Relaxed structures: Cd3Hg2Zn3S8

One point defect at a time was put into Cd3Hg2Zn3S8: S vacancy (site 3 of 8); S vacancy (site 6 of 8); Zn-on-Hg antisite (site 2 of 2). The perfect cell has 48 atoms. Its lattice was held, and the atoms relaxed.

Cd3Hg2Zn3S8 (P3m1), relaxed in PBEsol:
{"group": "P3m1", "cell": {"a": 3.986, "c": 26.418}, "sites": [["Cd", "1a", 0, 0, 0.8685], ["Cd", "1c", "2/3", "1/3", 0.2463], ["Cd", "1c", "2/3", "1/3", 0.5105], ["Hg", "1a", 0, 0, 0.3795], ["Hg", "1c", "2/3", "1/3", 0.002], ["S", "1a", 0, 0, 0.4743], ["S", "1a", 0, 0, 0.9633], ["S", "1b", "1/3", "2/3", 0.2103], ["S", "1b", "1/3", "2/3", 0.7197], ["S", "1c", "2/3", "1/3", 0.0972], ["S", "1c", "2/3", "1/3", 0.341], ["S", "1c", "2/3", "1/3", 0.6056], ["S", "1c", "2/3", "1/3", 0.8326], ["Zn", "1b", "1/3", "2/3", 0.1225], ["Zn", "1b", "1/3", "2/3", 0.6317], ["Zn", "1c", "2/3", "1/3", 0.7451]]}

A neutral S vacancy (site 3 of 8) in Cd3Hg2Zn3S8 (P3m1), 48-atom cell, relaxed in PBEsol:
{"group": "P31m", "cell": {"a": 6.904, "c": 26.418}, "sites": [["Cd", "1a", 0, 0, 0.4909], ["Cd", "1a", 0, 0, 0.7347], ["Cd", "2b", "1/3", "2/3", 0.4996], ["Cd", "2b", "1/3", "2/3", 0.7487], ["Cd", "3c", 0, 0.6664, 0.1303], ["Hg", "1a", 0, 0, 0.9967], ["Hg", "2b", "1/3", "2/3", 0.9926], ["Hg", "3c", 0, 0.7448, 0.6315], ["S", "1a", 0, 0, 0.1679], ["S", "1a", 0, 0, 0.3966], ["S", "1a", 0, 0, 0.8998], ["S", "2b", "1/3", "2/3", 0.1678], ["S", "2b", "1/3", "2/3", 0.4016], ["S", "2b", "1/3", "2/3", 0.6538], ["S", "2b", "1/3", "2/3", 0.8964], ["S", "3c", 0, 0.321, 0.7817], ["S", "3c", 0, 0.3346, 0.2833], ["S", "3c", 0, 0.6634, 0.0341], ["S", "3c", 0, 0.6768, 0.5341], ["Zn", "1a", 0, 0, 0.2567], ["Zn", "2b", "1/3", "2/3", 0.2563], ["Zn", "3c", 0, 0.3274, 0.8706], ["Zn", "3c", 0, 0.3375, 0.3724]]}

A neutral S vacancy (site 3 of 8) in Cd3Hg2Zn3S8 (P3m1), 48-atom cell, relaxed in r2SCAN:
{"group": "P31m", "cell": {"a": 6.954, "c": 26.68}, "sites": [["Cd", "1a", 0, 0, 0.4902], ["Cd", "1a", 0, 0, 0.7408], ["Cd", "2b", "1/3", "2/3", 0.4983], ["Cd", "2b", "1/3", "2/3", 0.7478], ["Cd", "3c", 0, 0.6666, 0.1308], ["Hg", "1a", 0, 0, 0.9966], ["Hg", "2b", "1/3", "2/3", 0.9934], ["Hg", "3c", 0, 0.7467, 0.6302], ["S", "1a", 0, 0, 0.1683], ["S", "1a", 0, 0, 0.3959], ["S", "1a", 0, 0, 0.8997], ["S", "2b", "1/3", "2/3", 0.1681], ["S", "2b", "1/3", "2/3", 0.4005], ["S", "2b", "1/3", "2/3", 0.6536], ["S", "2b", "1/3", "2/3", 0.8972], ["S", "3c", 0, 0.3258, 0.783], ["S", "3c", 0, 0.3346, 0.283], ["S", "3c", 0, 0.6641, 0.0347], ["S", "3c", 0, 0.676, 0.5329], ["Zn", "1a", 0, 0, 0.2567], ["Zn", "2b", "1/3", "2/3", 0.2562], ["Zn", "3c", 0, 0.3288, 0.8715], ["Zn", "3c", 0, 0.3371, 0.3716]]}

A neutral S vacancy (site 6 of 8) in Cd3Hg2Zn3S8 (P3m1), 48-atom cell, relaxed in PBEsol:
47
Lattice="5.9792 -3.4521 0 -5.9792 -3.4521 0 0 0 -26.4184" pbc="T T T"
Hg 0.026 -4.618 -26.342
S -3.964 -4.611 -23.898
S 0.014 -4.611 -23.854
S -1.975 -1.165 -23.898
Zn -3.963 -2.315 -23.186
Zn 0.014 -2.3 -23.185
Zn 3.992 -2.314 -23.185
S -2.007 -5.74 -20.87
S 1.977 -5.744 -20.871
S -0.018 -2.296 -20.87
Cd -0.013 -4.595 -19.875
Cd 3.969 -4.589 -19.896
Cd 1.973 -1.143 -19.896
S -0.07 -4.563 -17.373
S 3.897 -4.536 -17.399
S 1.891 -1.107 -17.399
Hg -2.089 -3.397 -16.399
Hg 1.917 -3.393 -16.316
Hg 5.89 -3.416 -16.316
S -2.156 -3.358 -13.887
S 5.81 -3.404 -13.82
S 1.867 -3.33 -13.82
Cd -0.15 -4.516 -12.956
Cd 3.805 -4.554 -12.814
Cd -4.119 -4.47 -12.814
S -0.237 -4.466 -10.457
S 3.736 -4.536 -10.292
S -4.169 -4.42 -10.292
Zn -0.172 -2.179 -9.787
Zn 3.794 -2.213 -9.787
Zn 1.651 -5.556 -9.269
S -1.913 -5.733 -7.449
S 0.023 -2.381 -7.449
Zn 0.52 -4.903 -7.139
Zn 2.027 -1.771 -6.597
Zn -1.439 -0.87 -6.597
S 0.24 -4.741 -4.703
S -1.867 -1.219 -4.408
S 2.115 -1.225 -4.408
Cd -1.719 -3.61 -3.662
Cd 2.06 -3.561 -3.462
Cd -5.852 -3.456 -3.462
S -1.901 -3.505 -1.118
S -5.905 -3.47 -0.98
S 2.046 -3.507 -0.98
Hg -3.876 -4.626 -0.002
Hg -1.917 -1.234 -0.002

A neutral S vacancy (site 6 of 8) in Cd3Hg2Zn3S8 (P3m1), 48-atom cell, relaxed in r2SCAN:
47
Lattice="6.0226 -3.4772 0 -6.0226 -3.4772 0 0 0 -26.6796" pbc="T T T"
Hg -3.89 -4.661 -26.674
Hg -1.924 -1.255 -26.674
Hg 0.026 -4.651 -26.596
S -3.99 -4.646 -24.133
S 0.017 -4.646 -24.09
S -1.987 -1.176 -24.133
Zn -3.989 -2.333 -23.411
Zn 0.016 -2.318 -23.409
Zn 4.023 -2.332 -23.409
S -2.017 -5.784 -21.086
S 1.996 -5.788 -21.088
S -0.014 -2.316 -21.086
Cd -0.008 -4.631 -20.074
Cd 4.002 -4.625 -20.097
Cd 1.991 -1.154 -20.097
S -0.072 -4.595 -17.552
S 3.922 -4.564 -17.58
S 1.898 -1.115 -17.58
Hg -2.108 -3.419 -16.565
Hg 1.928 -3.416 -16.466
Hg 5.93 -3.439 -16.466
S -2.185 -3.375 -14.03
S 5.842 -3.422 -13.954
S 1.869 -3.349 -13.954
Cd -0.167 -4.54 -13.081
Cd 3.822 -4.583 -12.935
Cd -4.158 -4.496 -12.935
S -0.251 -4.491 -10.561
S 3.763 -4.562 -10.393
S -4.205 -4.455 -10.393
Zn -0.178 -2.193 -9.876
Zn 3.818 -2.226 -9.876
Zn 1.65 -5.589 -9.344
S -1.945 -5.782 -7.522
S 0.02 -2.379 -7.522
Zn 0.532 -4.943 -7.204
Zn 2.037 -1.793 -6.66
Zn -1.444 -0.867 -6.66
S 0.255 -4.783 -4.751
S -1.869 -1.225 -4.463
S 2.134 -1.246 -4.463
Cd -1.726 -3.64 -3.72
Cd 2.087 -3.595 -3.489
Cd -5.88 -3.487 -3.489
S -1.908 -3.535 -1.148
S -5.941 -3.5 -0.991
S 2.068 -3.537 -0.991

A neutral Zn-on-Hg antisite (site 2 of 2) in Cd3Hg2Zn3S8 (P3m1), 48-atom cell, relaxed in PBEsol:
{"group": "P31m", "cell": {"a": 6.904, "c": 26.418}, "sites": [["Cd", "1a", 0, 0, 0.4894], ["Cd", "1a", 0, 0, 0.7539], ["Cd", "2b", "1/3", "2/3", 0.4894], ["Cd", "2b", "1/3", "2/3", 0.7563], ["Cd", "3c", 0, 0.6702, 0.1285], ["Hg", "2b", "1/3", "2/3", 0.9996], ["Hg", "3c", 0, 0.6647, 0.6213], ["S", "1a", 0, 0, 0.1666], ["S", "1a", 0, 0, 0.3937], ["S", "1a", 0, 0, 0.6593], ["S", "1a", 0, 0, 0.9105], ["S", "2b", "1/3", "2/3", 0.1642], ["S", "2b", "1/3", "2/3", 0.3938], ["S", "2b", "1/3", "2/3", 0.661], ["S", "2b", "1/3", "2/3", 0.9039], ["S", "3c", 0, 0.3306, 0.7921], ["S", "3c", 0, 0.3343, 0.2788], ["S", "3c", 0, 0.6665, 0.5261], ["S", "3c", 0, 0.6886, 0.0332], ["Zn", "1a", 0, 0, 0.254], ["Zn", "1a", 0, 0, 0.9996], ["Zn", "2b", "1/3", "2/3", 0.2523], ["Zn", "3c", 0, 0.3293, 0.8802], ["Zn", "3c", 0, 0.3339, 0.3671]]}

A neutral Zn-on-Hg antisite (site 2 of 2) in Cd3Hg2Zn3S8 (P3m1), 48-atom cell, relaxed in r2SCAN:
{"group": "P31m", "cell": {"a": 6.954, "c": 26.68}, "sites": [["Cd", "1a", 0, 0, 0.4892], ["Cd", "1a", 0, 0, 0.754], ["Cd", "2b", "1/3", "2/3", 0.4891], ["Cd", "2b", "1/3", "2/3", 0.7566], ["Cd", "3c", 0, 0.6701, 0.1285], ["Hg", "2b", "1/3", "2/3", 0.9994], ["Hg", "3c", 0, 0.6644, 0.6211], ["S", "1a", 0, 0, 0.1668], ["S", "1a", 0, 0, 0.3935], ["S", "1a", 0, 0, 0.6594], ["S", "1a", 0, 0, 0.9108], ["S", "2b", "1/3", "2/3", 0.1645], ["S", "2b", "1/3", "2/3", 0.3936], ["S", "2b", "1/3", "2/3", 0.6613], ["S", "2b", "1/3", "2/3", 0.9039], ["S", "3c", 0, 0.3303, 0.7925], ["S", "3c", 0, 0.3343, 0.2788], ["S", "3c", 0, 0.6664, 0.526], ["S", "3c", 0, 0.6892, 0.0333], ["Zn", "1a", 0, 0, 0.2539], ["Zn", "1a", 0, 0, 0.9997], ["Zn", "2b", "1/3", "2/3", 0.2522], ["Zn", "3c", 0, 0.329, 0.8802], ["Zn", "3c", 0, 0.3338, 0.3667]]}
